NbCr2O6 (Aea2)

The starting structure is that of Bi2WO6 (Aea2), with Bi replaced by Cr, and W replaced by Nb.

VASP relaxed the atoms and the lattice in PBE+U, with PBE PAW potentials (O, Cr_pv, Nb_pv), a 520 eV cutoff, Gaussian smearing of 0.05 eV, U = 3.7 eV on Cr d and 4×5×5 k-points along the computed cell's own vectors. r2SCAN was run once at that geometry, with no U, from the same starting spins. Its potential for Cr has the 3p shell in the core. The spins are collinear and spin–orbit coupling is left out, so no moment has an orbital part. An atom's moment is the part within a sphere round it, so the atoms' moments needn't add up to the cell's. In a test, such moments on V to Ni lay typically 0.2 to 0.4 μB from measured ordered moments. In a test, a search of spin orders like the one below ended with antiparallel spins for three in four known antiferromagnets, and with parallel ones for seven in eight ferromagnets.

Computing times, on virtual CPUs of a shared server
Method | k-points | Work | Runs | Total CPU time
PBE+U (VASP) | 4×5×5 | 1 cell of 18 atoms, relaxed | 6 | 2.8 h
r2SCAN (VASP) | 4×5×5 | 1 cell of 18 atoms, fixed geometry | 1 | 55 min
A total includes any relaxation, mostly from another method's geometry, and further runs for band edges, spin states, other properties or references, whose cells and meshes can differ.

A machine-learned potential finds that the relaxed structure, once disturbed, distorts and gains about 61 meV per atom or more. In a metal, r2SCAN tends to overstate moments. The PBE+U formation energy is against the pure elements, each relaxed by the same method but with no U on Cr. It includes the fitted corrections of Wang et al. (2021) that the Materials Project uses: −0.687 eV for each O and −1.999 eV for each Cr. In a test on known compounds, such values lay typically 0.05 eV per atom from measured enthalpies, and over 0.18 in one case of ten. It doesn't show whether the crystal is stable against other compounds.

Property | Method and value
Net spin moment of the 18-atom cell | PBE+U gives 10.02 μB, r2SCAN gives 9.99 μB
Formation energy | PBE+U gives −2.353 eV/atom
Volume | PBE+U gives 12.76 Å³ per atom

In PBE+U the state given has parallel spins, and no gap or one of under 0.1 eV. Its spins started with sizes of 4 μB on Cr and 0.6 μB on Nb. The crystal was first relaxed from a start with parallel spins, and two other patterns of signs were then tried at that geometry. The first state is the one given. The nearest other had antiparallel spins that cancel, and lay 124 meV per atom of Cr above it. An order that wasn't tried may lie lower. The relaxation kept the symmetry of the atoms and their starting spins. Any distortions of under 0.02 Å were then averaged out.

The crystal is orthorhombic (Aea2). Its 18-atom cell in JSON:
{"lattice_angstrom": [[5.3489, 0.0, 0.0], [0.0, 7.9622, 2.6956], [0.0, -7.9622, 2.6956]], "species": ["O", "O", "O", "O", "O", "O", "O", "O", "O", "O", "O", "O", "Cr", "Cr", "Cr", "Cr", "Nb", "Nb"], "fractional": [[0.3323, 0.5236, 0.2928], [0.6677, 0.2928, 0.5236], [0.1677, 0.0236, 0.7928], [0.8323, 0.7928, 0.0236], [0.2563, 0.1279, 0.2056], [0.7437, 0.2056, 0.1279], [0.8823, 0.0365, 0.5335], [0.1177, 0.5335, 0.0365], [0.6177, 0.5365, 0.0335], [0.3823, 0.0335, 0.5365], [0.7563, 0.7056, 0.6279], [0.2437, 0.6279, 0.7056], [0.138, 0.8036, 0.4277], [0.862, 0.4277, 0.8036], [0.362, 0.3036, 0.9277], [0.638, 0.9277, 0.3036], [0.5, 0.4589, 0.4589], [0.0, 0.9589, 0.9589]]}

Spin moments in μB, in the same order of atoms:
PBE+U: −0.09 −0.09 −0.09 −0.09 −0.04 −0.04 −0.16 −0.16 −0.16 −0.16 −0.04 −0.04 2.74 2.74 2.74 2.74 0.04 0.04
r2SCAN: −0.04 −0.04 −0.04 −0.04 −0.02 −0.02 −0.11 −0.11 −0.11 −0.11 −0.02 −0.02 2.59 2.59 2.59 2.59 0.04 0.04